Relaxed structures: Ge2H2Cl4

In Ge2H2Cl4, every Ge atom was replaced by Si, Sn or Pb. Each began in the structure of Ge2H2Cl4, and the atoms and the lattice relaxed within its symmetry.

Ge2H2Cl4 (P21/c), relaxed in r2SCAN+rVV10 (our DFT code):
{"group": "P2_1/c", "cell": {"a": 7.108, "b": 6.555, "c": 8.161, "beta": 105.25}, "sites": [["Cl", "4e", 0.2126, 0.655, 0.4811], ["Cl", "4e", 0.3752, 0.1291, 0.6544], ["Ge", "4e", 0.1529, 0.5222, 0.9629], ["H", "4e", 0.1674, 0.0508, 0.2902]]}

Ge2H2Cl4 (P21/c), relaxed in LDA (SIESTA):
{"group": "P2_1/c", "cell": {"a": 6.872, "b": 6.262, "c": 7.702, "beta": 105.13}, "sites": [["Cl", "4e", 0.2169, 0.6365, 0.4779], ["Cl", "4e", 0.3878, 0.1416, 0.6605], ["Ge", "4e", 0.1549, 0.5198, 0.9547], ["H", "4e", 0.1742, 0.0529, 0.2678]]}

Si2H2Cl4 (P21/c), relaxed in LDA (SIESTA):
{"group": "P2_1/c", "cell": {"a": 6.699, "b": 6.136, "c": 7.906, "beta": 105.47}, "sites": [["Cl", "4e", 0.2144, 0.6411, 0.4811], ["Cl", "4e", 0.3836, 0.1319, 0.6572], ["H", "4e", 0.1686, 0.0544, 0.2886], ["Si", "4e", 0.1572, 0.5261, 0.966]]}

Sn2H2Cl4 (P21/c), relaxed in LDA (SIESTA) (doubtful: it relaxed to a cell whose proportions differ from the given one's by over 8%):
{"group": "P2_1/c", "cell": {"a": 7.251, "b": 6.114, "c": 8.06, "beta": 106.2}, "sites": [["Cl", "4e", 0.2143, 0.597, 0.452], ["Cl", "4e", 0.4163, 0.1323, 0.666], ["H", "4e", 0.199, 0.078, 0.2505], ["Sn", "4e", 0.1637, 0.5159, 0.9405]]}

Pb2H2Cl4 (P21/c), relaxed in r2SCAN+rVV10 (our DFT code):
{"group": "P2_1/c", "cell": {"a": 8.974, "b": 5.713, "c": 9.267, "beta": 119.43}, "sites": [["Cl", "4e", 0.1088, 0.5259, 0.7235], ["Cl", "4e", 0.4328, 0.2431, 0.6156], ["H", "4e", 0.3434, 0.1448, 0.9706], ["Pb", "4e", 0.1443, 0.0227, 0.6868]]}

Pb2H2Cl4 (P21/c), relaxed in rVV10 (our DFT code):
{"group": "P2_1/c", "cell": {"a": 9.018, "b": 5.796, "c": 9.367, "beta": 120.58}, "sites": [["Cl", "4e", 0.1128, 0.5234, 0.7245], ["Cl", "4e", 0.4401, 0.2275, 0.6253], ["H", "4e", 0.3495, 0.1524, 0.9831], ["Pb", "4e", 0.1475, 0.0205, 0.6921]]}

Pb2H2Cl4 (P21/c), relaxed in LDA (SIESTA):
{"group": "P2_1/c", "cell": {"a": 8.446, "b": 5.594, "c": 9.321, "beta": 121.99}, "sites": [["Cl", "4e", 0.104, 0.5292, 0.3822], ["Cl", "4e", 0.4447, 0.2253, 0.8137], ["H", "4e", 0.3469, 0.1488, 0.3765], ["Pb", "4e", 0.159, 0.0284, 0.4639]]}

Si2H2Cl4 (P21/c), held on the lattice of Ge2H2Cl4, relaxed in r2SCAN+rVV10 (our DFT code):
{"group": "P2_1/c", "cell": {"a": 7.106, "b": 6.557, "c": 8.161, "beta": 105.25}, "sites": [["Cl", "4e", 0.2101, 0.6682, 0.4871], ["Cl", "4e", 0.3611, 0.1282, 0.6491], ["H", "4e", 0.1581, 0.0465, 0.3013], ["Si", "4e", 0.1512, 0.525, 0.9709]]}

Si2H2Cl4 (P21/c), held on the lattice of Ge2H2Cl4, relaxed in rVV10 (our DFT code):
{"group": "P2_1/c", "cell": {"a": 7.183, "b": 6.524, "c": 8.056, "beta": 105.43}, "sites": [["Cl", "4e", 0.2125, 0.6652, 0.4866], ["Cl", "4e", 0.3608, 0.134, 0.6505], ["H", "4e", 0.1556, 0.0479, 0.2961], ["Si", "4e", 0.1502, 0.5235, 0.9692]]}

Si2H2Cl4 (P21/c), held on the lattice of Ge2H2Cl4, relaxed in LDA (SIESTA):
{"group": "P2_1/c", "cell": {"a": 6.87, "b": 6.258, "c": 7.709, "beta": 105.14}, "sites": [["Cl", "4e", 0.2137, 0.6501, 0.4816], ["Cl", "4e", 0.3758, 0.1351, 0.6558], ["H", "4e", 0.1635, 0.0525, 0.2819], ["Si", "4e", 0.1541, 0.5241, 0.9649]]}
